Relaxed structures: Pb2TiNbO6

In Pb2TiNbO6, one O atom in 18 (next to 1 Nb and 1 Ti) was replaced by N or F. All runs used one cell of 30 atoms, in which the atoms and the lattice relaxed.

N substituting for O (next to 1 Nb and 1 Ti) in Pb2TiNbO6 (P4/mmm), 1 in 18, relaxed in PBEsol (VASP):
{"group": "Cmm2", "cell": {"a": 5.617, "b": 16.889, "c": 8.0}, "sites": [["N", "2b", 0, 0.5, 0.7522], ["Nb", "2b", 0, 0.5, 0.5074], ["Nb", "4e", 0, 0.1677, 0.4988], ["O", "2b", 0, 0.5, 0.2471], ["O", "4c", 0.25, 0.25, 0.5099], ["O", "4c", 0.25, 0.25, 0.9909], ["O", "4e", 0, 0.1597, 0.7509], ["O", "4e", 0, 0.1723, 0.2484], ["O", "8f", 0.2497, 0.0842, 0.4902], ["O", "8f", 0.2499, 0.0844, 0.0077], ["Pb", "2a", 0, 0, 0.2331], ["Pb", "2a", 0, 0, 0.769], ["Pb", "4e", 0, 0.3403, 0.2336], ["Pb", "4e", 0, 0.3406, 0.7683], ["Ti", "2b", 0, 0.5, 0.9994], ["Ti", "4e", 0, 0.1692, 0.9993]]}

F substituting for O (next to 1 Nb and 1 Ti) in Pb2TiNbO6 (P4/mmm), 1 in 18, relaxed in PBEsol (VASP):
{"group": "Cmm2", "cell": {"a": 5.64, "b": 16.929, "c": 8.026}, "sites": [["F", "2b", 0, 0.5, 0.7501], ["Nb", "2b", 0, 0.5, 0.4852], ["Nb", "4e", 0, 0.1648, 0.5008], ["O", "2b", 0, 0.5, 0.2439], ["O", "4c", 0.25, 0.25, 0.0035], ["O", "4c", 0.25, 0.25, 0.4878], ["O", "4e", 0, 0.1627, 0.2459], ["O", "4e", 0, 0.1717, 0.7513], ["O", "8f", 0.2492, 0.0818, 0.9913], ["O", "8f", 0.2492, 0.4173, 0.5004], ["Pb", "2a", 0, 0, 0.2365], ["Pb", "2a", 0, 0, 0.7815], ["Pb", "4e", 0, 0.3247, 0.2442], ["Pb", "4e", 0, 0.3257, 0.7794], ["Ti", "2b", 0, 0.5, 0.0095], ["Ti", "4e", 0, 0.1645, 0.0004]]}
